Relaxed structures: Ag2NiO2

The amount of N in Ag2NiO2 was varied, by putting it in place of one O atom in cells of 35, 20 and 10 atoms. In each cell the atoms and the lattice relaxed.

Ag2NiO2 (R-3m), spin-polarized, relaxed in PBEsol:
{"group": "R-3m", "cell": {"a": 2.861, "c": 24.795}, "sites": [["Ag", "6c", 0, 0, 0.2125], ["Ni", "3a", 0, 0, 0], ["O", "6c", 0, 0, 0.3732]]}

N substituting for O in Ag2NiO2 (R-3m), 7.14% N, spin-polarized, relaxed in PBEsol:
{"group": "R3", "cell": {"a": 7.558, "c": 24.831}, "sites": [["Ag", "3a", 0, 0, 0.2162], ["Ag", "3a", 0, 0, 0.6413], ["Ag", "9b", 0.0464, 0.8085, 0.3075], ["Ag", "9b", 0.0474, 0.8114, 0.8822], ["Ag", "9b", 0.1426, 0.4284, 0.641], ["Ag", "9b", 0.1439, 0.4285, 0.2164], ["N", "3a", 0, 0, 0.8015], ["Ni", "3a", 0, 0, 0.4285], ["Ni", "9b", 0.0484, 0.8095, 0.0951], ["Ni", "9b", 0.1457, 0.4327, 0.4294], ["O", "3a", 0, 0, 0.0551], ["O", "9b", 0.0465, 0.8111, 0.7225], ["O", "9b", 0.0499, 0.8118, 0.4683], ["O", "9b", 0.1439, 0.4279, 0.8014], ["O", "9b", 0.1466, 0.4293, 0.0552]]}

N substituting for O in Ag2NiO2 (R-3m), 12.5% N, spin-polarized, relaxed in PBEsol:
{"group": "R3m", "cell": {"a": 5.706, "c": 24.823}, "sites": [["Ag", "3a", 0, 0, 0.2882], ["Ag", "3a", 0, 0, 0.7115], ["Ag", "9b", 0.0007, 0.5004, 0.7128], ["Ag", "9b", 0.1681, 0.3361, 0.6202], ["N", "3a", 0, 0, 0.8728], ["Ni", "3a", 0, 0, 0.4999], ["Ni", "9b", 0.0041, 0.502, 0.5007], ["O", "3a", 0, 0, 0.1255], ["O", "9b", 0.0039, 0.502, 0.873], ["O", "9b", 0.1693, 0.3385, 0.4607]]}

N substituting for O in Ag2NiO2 (R-3m), 25% N, spin-polarized, relaxed in PBEsol:
10
Lattice="1.4226 2.464 0 -1.4226 2.464 0 0 1.6427 16.5186" pbc="T T T"
Ni 0 4.928 0.043
N 0 1.643 0.98
Ag 0 3.285 2.911
Ag 0 4.928 5.214
O 0 1.643 7.278
Ni 0 3.285 8.262
O 0 4.928 9.249
Ag 0 1.643 11.303
Ag 0 3.285 13.585
O 0 4.928 15.508
